Computed properties of CdHgSnSiBi4 (I-4)

CdHgSnSiBi4 was built from Hg2SnSiAs4 (I-4) by replacing As by Bi, then replacing 50% of the Hg by Cd in an ordered pattern.

r2SCAN: meta-GGA DFT (our DFT code), gave the structure
PBEsol: plane-wave DFT (our DFT code), relaxed for itself
MACE-MPA-0: machine-learned potential, relaxed for itself
LDA: plane-wave DFT (GPAW), at the r2SCAN geometry

Computing times, on virtual CPUs of a shared AMD EPYC server
Method | k-points | One run
r2SCAN (our DFT code) | 7×7×7 | 2.7 min on 1 CPU
PBEsol (our DFT code) | 7×7×7 | 1.7 min on 1 CPU
LDA (GPAW) | 7×7×7 | not given
MS0 (VASP) | 7×7×7 | not given
rSCAN (VASP) | 7×7×7 | not given
HSE06 (our DFT code) | 6×6×6 | 92 s on 8 CPUs
MACE-MPA-0 | n/a | under 1 s on 1 CPU
One run is the wall time to compute the 8-atom cell from scratch, at fixed geometry with those k-points, plus any analysis of its bands, orbitals and charges, which differs between methods.

The density of states is a broadened average over interpolated bands, and can be 20% or more from the value at the Fermi level itself.

The crystal is tetragonal (I-4). Its primitive cell in POSCAR format:
CdHgSnSiBi4
1.0
-3.3393 -3.3393 6.4681
3.3393 3.3393 6.4681
-3.3393 3.3393 -6.4681
Si Bi Sn Cd Hg
1 4 1 1 1
Direct
0.75 0.25 0.5
0.393 0.8983 0.028
0.1017 0.1297 0.4947
0.8703 0.365 0.972
0.635 0.607 0.5053
0.5 0.5 0
0 0 0
0.25 0.75 0.5

Property | r2SCAN | PBEsol | MACE-MPA-0 | LDA
Formation energy (eV/atom) | 0.160 | 0.194 | 0.185 | n/a
Volume per atom (Å³) | 36.06 | 35.35 | 37.48 | n/a
Density of states within 0.4 eV of E_F (states/eV per atom) | 0.15 | 0.19 | n/a | 0.21

It has no band gap in r2SCAN, and the states at the Fermi level are mainly Bi p.

At 0 K, r2SCAN finds a vibration that is very soft or unstable. In r2SCAN it is unstable against its elements.